Relaxed structures: Ba3SrTa2O9

Biaxial strain was applied to Ba3SrTa2O9 in the (0001) plane. Positive strain is tensile. The atoms and the rest of the lattice relaxed, so that the only stress is the imposed one.

Ba3SrTa2O9 (P63/m), relaxed in HSE06 (VASP):
{"group": "P6_3/m", "cell": {"a": 6.076, "c": 15.544}, "sites": [["Ba", "2a", 0, 0, 0.25], ["Ba", "4f", "1/3", "2/3", 0.1217], ["O", "6h", 0.0467, 0.5735, 0.75], ["O", "12i", 0.1115, 0.3557, 0.5994], ["Sr", "2b", 0, 0, 0], ["Ta", "4f", "1/3", "2/3", 0.6548]]}

Ba3SrTa2O9 (P63/m), relaxed in PBEsol (VASP):
{"group": "P6_3/m", "cell": {"a": 6.039, "c": 15.492}, "sites": [["Ba", "2a", 0, 0, 0.25], ["Ba", "4f", "1/3", "2/3", 0.1227], ["O", "6h", 0.0432, 0.5718, 0.75], ["O", "12i", 0.1083, 0.3522, 0.5996], ["Sr", "2b", 0, 0, 0], ["Ta", "4f", "1/3", "2/3", 0.6548]]}

Ba3SrTa2O9 (P63/m), +0.8% biaxial strain in the (0001) plane, relaxed in HSE06 (VASP):
{"group": "P6_3/m", "cell": {"a": 6.124, "c": 15.411}, "sites": [["Ba", "2a", 0, 0, 0.25], ["Ba", "4f", "1/3", "2/3", 0.1204], ["O", "6h", 0.0494, 0.5783, 0.75], ["O", "12i", 0.1101, 0.3582, 0.5983], ["Sr", "2b", 0, 0, 0], ["Ta", "4f", "1/3", "2/3", 0.6541]]}

Ba3SrTa2O9 (P63/m), +0.8% biaxial strain in the (0001) plane, relaxed in PBEsol (VASP):
{"group": "P6_3/m", "cell": {"a": 6.087, "c": 15.337}, "sites": [["Ba", "2a", 0, 0, 0.25], ["Ba", "4f", "1/3", "2/3", 0.1214], ["O", "6h", 0.0458, 0.5768, 0.75], ["O", "12i", 0.1067, 0.3548, 0.5984], ["Sr", "2b", 0, 0, 0], ["Ta", "4f", "1/3", "2/3", 0.654]]}

Ba3SrTa2O9 (P63/m), +0.8% biaxial strain in the (0001) plane, relaxed in r2SCAN (VASP):
{"group": "P6_3/m", "cell": {"a": 6.139, "c": 15.33}, "sites": [["Ba", "2a", 0, 0, 0.25], ["Ba", "4f", "1/3", "2/3", 0.118], ["O", "6h", 0.0478, 0.5754, 0.75], ["O", "12i", 0.1118, 0.3576, 0.5973], ["Sr", "2b", 0, 0, 0], ["Ta", "4f", "1/3", "2/3", 0.6536]]}

Ba3SrTa2O9 (P63/m), +1.6% biaxial strain in the (0001) plane, relaxed in HSE06 (VASP):
{"group": "P6_3/m", "cell": {"a": 6.173, "c": 15.263}, "sites": [["Ba", "2a", 0, 0, 0.25], ["Ba", "4f", "1/3", "2/3", 0.1186], ["O", "6h", 0.0522, 0.5833, 0.75], ["O", "12i", 0.1089, 0.3608, 0.5971], ["Sr", "2b", 0, 0, 0], ["Ta", "4f", "1/3", "2/3", 0.6534]]}

Ba3SrTa2O9 (P63/m), +1.6% biaxial strain in the (0001) plane, relaxed in PBEsol (VASP):
{"group": "P6_3/m", "cell": {"a": 6.135, "c": 15.181}, "sites": [["Ba", "2a", 0, 0, 0.25], ["Ba", "4f", "1/3", "2/3", 0.1197], ["O", "6h", 0.0486, 0.5818, 0.75], ["O", "12i", 0.1053, 0.3575, 0.597], ["Sr", "2b", 0, 0, 0], ["Ta", "4f", "1/3", "2/3", 0.6532]]}

Ba3SrTa2O9 (P63/m), +1.6% biaxial strain in the (0001) plane, relaxed in r2SCAN (VASP):
{"group": "P6_3/m", "cell": {"a": 6.188, "c": 15.181}, "sites": [["Ba", "2a", 0, 0, 0.25], ["Ba", "4f", "1/3", "2/3", 0.116], ["O", "6h", 0.0506, 0.5805, 0.75], ["O", "12i", 0.1105, 0.3604, 0.5958], ["Sr", "2b", 0, 0, 0], ["Ta", "4f", "1/3", "2/3", 0.6529]]}

Ba3SrTa2O9 (P63/m), +2.4% biaxial strain in the (0001) plane, relaxed in HSE06 (VASP):
{"group": "P6_3/m", "cell": {"a": 6.222, "c": 15.11}, "sites": [["Ba", "2a", 0, 0, 0.25], ["Ba", "4f", "1/3", "2/3", 0.1162], ["O", "6h", 0.0552, 0.5883, 0.75], ["O", "12i", 0.108, 0.3636, 0.5956], ["Sr", "2b", 0, 0, 0], ["Ta", "4f", "1/3", "2/3", 0.6526]]}

Ba3SrTa2O9 (P63/m), +2.4% biaxial strain in the (0001) plane, relaxed in PBEsol (VASP):
{"group": "P6_3/m", "cell": {"a": 6.184, "c": 15.021}, "sites": [["Ba", "2a", 0, 0, 0.25], ["Ba", "4f", "1/3", "2/3", 0.1174], ["O", "6h", 0.0514, 0.5864, 0.75], ["O", "12i", 0.1046, 0.3603, 0.5955], ["Sr", "2b", 0, 0, 0], ["Ta", "4f", "1/3", "2/3", 0.6524]]}

Ba3SrTa2O9 (P63/m), +2.4% biaxial strain in the (0001) plane, relaxed in r2SCAN (VASP):
{"group": "P6_3/m", "cell": {"a": 6.237, "c": 15.029}, "sites": [["Ba", "2a", 0, 0, 0.25], ["Ba", "4f", "1/3", "2/3", 0.1138], ["O", "6h", 0.0536, 0.5856, 0.75], ["O", "12i", 0.1094, 0.3632, 0.5944], ["Sr", "2b", 0, 0, 0], ["Ta", "4f", "1/3", "2/3", 0.6521]]}

Ba3SrTa2O9 (P63/m), +2.4% biaxial strain in the (0001) plane, other dimensions held, relaxed in HSE06 (VASP):
{"group": "P6_3/m", "cell": {"a": 6.222, "c": 15.543}, "sites": [["Ba", "2a", 0, 0, 0.25], ["Ba", "4f", "1/3", "2/3", 0.1222], ["O", "6h", 0.0544, 0.5843, 0.75], ["O", "12i", 0.11, 0.3618, 0.5989], ["Sr", "2b", 0, 0, 0], ["Ta", "4f", "1/3", "2/3", 0.6542]]}

Ba3SrTa2O9 (P63/m), +2.4% biaxial strain in the (0001) plane, other dimensions held, relaxed in PBEsol (VASP):
{"group": "P6_3/m", "cell": {"a": 6.184, "c": 15.491}, "sites": [["Ba", "2a", 0, 0, 0.25], ["Ba", "4f", "1/3", "2/3", 0.1237], ["O", "6h", 0.0508, 0.5826, 0.75], ["O", "12i", 0.1066, 0.3582, 0.5991], ["Sr", "2b", 0, 0, 0], ["Ta", "4f", "1/3", "2/3", 0.6541]]}

Ba3SrTa2O9 (P63/m), +2.4% biaxial strain in the (0001) plane, other dimensions held, relaxed in r2SCAN (VASP):
{"group": "P6_3/m", "cell": {"a": 6.237, "c": 15.485}, "sites": [["Ba", "2a", 0, 0, 0.25], ["Ba", "4f", "1/3", "2/3", 0.1202], ["O", "6h", 0.0527, 0.581, 0.75], ["O", "12i", 0.1119, 0.3608, 0.5981], ["Sr", "2b", 0, 0, 0], ["Ta", "4f", "1/3", "2/3", 0.6538]]}
